Tetragonal YbHfO2S from first principles

This crystal was modelled from EuTiO2S (P4/mmm; itself made from EuTiO3 by substitution) by replacing Ti by Hf, then replacing Eu by Yb.

How was it computed?
PBEsol: plane-wave DFT (VASP), gave the structure
MACE-MPA-0: machine-learned potential, relaxed for itself
SCAN: meta-GGA DFT (VASP), at the PBEsol geometry

Computing times, on virtual CPUs of a shared server
Method | k-points | One run
PBEsol (VASP) | 6×6×5 | 24 s on 1 CPU
SCAN (VASP) | 6×6×5 | 1.8 min on 1 CPU
MACE-MPA-0 | n/a | under 1 s on 1 CPU
One run is the wall time to compute the 5-atom cell from scratch, at fixed geometry with those k-points, plus any analysis of its bands, orbitals and charges, which differs between methods.

A machine-learned potential finds that this structure, once disturbed, distorts and gains at least 379 meV per atom. The formation energy's elemental references include the S8 molecule. PBEsol: The 4f electrons are frozen in the core as in Yb2+, so there are no 4f levels or moments; without U the 4f levels lie too near the Fermi level. SCAN: The 4f electrons are frozen in the core as in Yb2+, so there are no 4f levels or moments; without U the 4f levels lie too near the Fermi level. PBEsol (VASP): With the Yb_2 pseudopotential, volumes can be far from those in all-electron runs with the same functional: YbO's is 5% smaller and YbF2's over 10% smaller, while YbS's is 4% larger.

What does the calculation predict?
Property | PBEsol | MACE-MPA-0 | SCAN
Band gap (eV) | 2.14 | n/a | 2.63
Formation energy (eV/atom) | −2.817 | −2.789 | n/a
Volume per atom (Å³) | 16.29 | 16.71 | n/a
Bulk modulus (GPa) | 135 | 132 | n/a
Harmonic-mean electron mass (m_e) | 0.387 | n/a | n/a

In PBEsol the gap is indirect; the valence edge is mainly O p; the conduction edge is mainly Hf d. All-electron PBEsol in the program FLEUR disagrees on the band gap, giving 0.15 eV.

What is known of its stability?
At 0 K, PBEsol finds it unstable, with imaginary vibration at the zone centre (down to 235i cm⁻¹).

Where are the atoms?
The crystal is tetragonal, P4/mmm (No. 123), with a = 4.025 Å, c = 5.026 Å. Its sites are O 2e (0, 1/2, 1/2); S 1c (1/2, 1/2, 0); Hf 1d (1/2, 1/2, 1/2); Yb 1a (0, 0, 0).